Mg5SnS4Te2 (P3m1)

Mg5SnS4Te2 was modelled from Cd5ZnS4Te2 (P3m1; itself made from CdS by substitution) by replacing Cd by Mg, then replacing Zn by Sn.

HSE06: hybrid DFT (VASP), gave the structure
r2SCAN: meta-GGA DFT (VASP), relaxed for itself
MACE-MPA-0+D3(BJ): machine-learned potential, relaxed for itself

Computing times, on virtual CPUs of a shared Intel Xeon server
Method | k-points | One run
HSE06 (VASP) | 5×5×1 | not given
r2SCAN (VASP) | 7×7×1 | not given
TASK (GPAW) | 7×7×1 | 4.1 min on 2 CPUs
MS0 (VASP) | 7×7×1 | not given
CAM-B3LYP (VASP) | 4×4×1 | not given
MACE-MPA-0+D3(BJ) | n/a | under 1 s on 1 CPU
One run is the wall time to compute the 12-atom cell from scratch, at fixed geometry with those k-points, plus any analysis of its bands, orbitals and charges, which differs between methods. Semilocal runs correct the energies, forces and stresses of HSE06 (VASP) for a coarse k-mesh, and a single run's time leaves them out.

A machine-learned potential finds that this structure, once disturbed, distorts and gains at least 14 meV per atom. Spin-orbit coupling is left out of the properties listed below, though the crystal holds Te. The formation energy's elemental references include the S8 molecule.

The crystal is trigonal (P3m1). Its primitive cell in POSCAR format:
Mg5SnS4Te2
1.0
4.2432 0 0
-2.1216 3.6747 0
0 0 21.3782
S Sn Mg Te
4 1 5 2
Direct
0 0 0.2859
0.6667 0.3333 0.143
0 0 0.6278
0.6667 0.3333 0.4293
0 0 0.4873
0 0 0.1714
0.6667 0.3333 0.0281
0.6667 0.3333 0.3132
0 0 0.8433
0.6667 0.3333 0.6591
0 0 0.975
0.6667 0.3333 0.7907

Property | HSE06 | r2SCAN | MACE-MPA-0+D3(BJ)
Band gap (eV) | 1.57 | 1.13 | n/a
Formation energy (eV/atom) | −1.070 | −1.138 | −1.009
Volume per atom (Å³) | 27.78 | 27.74 | 27.79
Harmonic-mean electron mass (m_e) | n/a | 1.031 | n/a

In HSE06 the gap is indirect; the valence edge is mainly Te p. CAM-B3LYP typically makes a semiconductor's gap 2.5 eV too wide. The hybrid CAM-B3LYP in the program VASP disagrees on the band gap, giving 4.11 eV.

At 0 K, PBEsol in the program VASP finds a vibration that is very soft or unstable.